LaCu3Pt2 (P6/mmm)

This crystal was built from LaCu5 (P6/mmm) by replacing 40% of the Cu by Pt in an ordered pattern.

We optimised the atoms and lattice with plane-wave r2SCAN in VASP, keeping the symmetry. For comparison we relaxed it with PBEsol (VASP) and the machine-learned potential PET-OMat-S.

Computing times, on virtual CPUs of a shared server
Method | k-points | One run
r2SCAN (VASP) | 8×8×9 | not given
r2SCAN (GPAW) | 8×8×9 | 2.3 min on 8 CPUs
PBEsol (VASP) | 8×8×9 | not given
PET-OMat-S | n/a | under 1 s on 1 CPU
One run is the wall time to compute the 6-atom cell from scratch, at fixed geometry with those k-points, plus any analysis of its bands, orbitals and charges, which differs between methods.

The density of states is a broadened average over interpolated bands, and can be 20% or more from the value at the Fermi level itself.

data_LaCu3Pt2
_symmetry_space_group_name_H-M 'P6/mmm'
_symmetry_Int_Tables_number 191
_cell_length_a 5.245
_cell_length_b 5.245
_cell_length_c 4.244
_cell_angle_alpha 90
_cell_angle_beta 90
_cell_angle_gamma 120
loop_
_atom_site_label
_atom_site_fract_x
_atom_site_fract_y
_atom_site_fract_z
Cu1 0 0.5 0.5
Pt1 0.3333 0.6667 0
La1 0 0 0

Property | r2SCAN | PBEsol | PET-OMat-S
Formation energy (eV/atom) | −0.578 | −0.511 | −0.541
Volume per atom (Å³) | 16.85 | 16.43 | 17.16
Bulk modulus (GPa) | n/a | n/a | 126
Density of states within 0.4 eV of E_F (states/eV per atom) | 0.32 | 0.33 | n/a

It has no band gap in r2SCAN.

At 0 K, PET-OMat-S finds no imaginary vibration in a supercell of 48 atoms. Its r2SCAN energy of mixing from LaCu5 and LaPt5 in the P6/mmm structure is −157 meV/atom.